Computed properties of HfTi2O6 (Cm)

The starting structure is that of TiO2 (C2/m), with 1/3 of the Ti replaced by Hf in one ordered arrangement.

r2SCAN: meta-GGA DFT (our DFT code), gave the structure
HSE06: hybrid DFT (our DFT code), at the r2SCAN geometry
PBEsol: plane-wave DFT (our DFT code), relaxed for itself

Computing times, on virtual CPUs of a shared AMD EPYC server
Method | k-points | One run
r2SCAN (our DFT code) | 8×5×8 | 1.7 min on 1 CPU
PBEsol (our DFT code) | 8×5×8 | 72 s on 1 CPU
r2SCAN+rVV10 (VASP) | 8×5×8 | not given
MVS (VASP) | 8×5×8 | not given
TPSSh (VASP) | 4×3×4 | not given
HSE06 (our DFT code) | 4×3×4 | 66 s on 1 CPU
HSE06+BSE (VASP) | 8×5×8 | not given
One run is the wall time to compute the 9-atom cell from scratch, at fixed geometry with those k-points, plus any analysis of its bands, orbitals and charges, which differs between methods. The time of a method with +BSE in its name includes its semilocal bands and screening, but not the run whose gap it borrows.

Property | Method and value
Band gap (eV) | r2SCAN gives 2.77, HSE06 gives 3.98, PBEsol gives 2.42
Formation energy (eV/atom) | r2SCAN gives −3.386, PBEsol gives −3.175
Volume per atom (Å³) | r2SCAN gives 11.72, PBEsol gives 11.64
Harmonic-mean hole mass (m_e) | r2SCAN gives 1.60, PBEsol gives 1.58
Mean electronic permittivity | r2SCAN gives 5.50, PBEsol gives 6.08
Highest TO phonon at Γ (cm⁻¹) | r2SCAN gives 805, PBEsol gives 787

In r2SCAN the valence edge is mainly O p; the conduction edge is mainly Ti d. Excitons were added by the Bethe-Salpeter equation (HSE06+BSE, in VASP), on r2SCAN bands moved rigidly to the gap of HSE06. In tests, such excitons' binding energies lay 10 to 90% above those of published calculations. The ions are held still. In a polar crystal their screening weakens the real binding, at times severalfold if it is well under 1 eV. The equation's k-mesh and limited bands can put its refractive index 5% off, or 10% near the absorption edge. HSE06's gap is often 1 to 3 eV too narrow in a wide-gap crystal, and about 1 eV in a thin film, which puts the excitons too low by as much, and an index up to 15% too high. In HSE06+BSE, the lowest direct exciton's binding energy is 0.66 eV and the mean refractive index at 589 nm is 2.39. The binding energy counts from the smallest direct gap, and that exciton is dark or weak.

At 0 K, r2SCAN finds it unstable, with imaginary vibration at the zone centre (down to 104i cm⁻¹).

data_HfTi2O6
_symmetry_space_group_name_H-M 'Cm'
_symmetry_Int_Tables_number 8
_cell_length_a 14.479
_cell_length_b 3.065
_cell_length_c 4.756
_cell_angle_alpha 90
_cell_angle_beta 91.89
_cell_angle_gamma 90
loop_
_atom_site_label
_atom_site_fract_x
_atom_site_fract_y
_atom_site_fract_z
O1 0.4419 0 0.6782
O2 0.7689 0 0.799
O3 0.0962 0 0.8039
O4 0.9048 0 0.2087
O5 0.2171 0 0.1974
O6 0.5635 0 0.3093
Ti1 0.6567 0 0.0197
Ti2 0.0062 0 0.5017
Hf1 0.3447 0 0.982

Hf has 6 O at 2.05 to 2.14 Å; Ti has 6 O at 1.91 to 2.03 Å.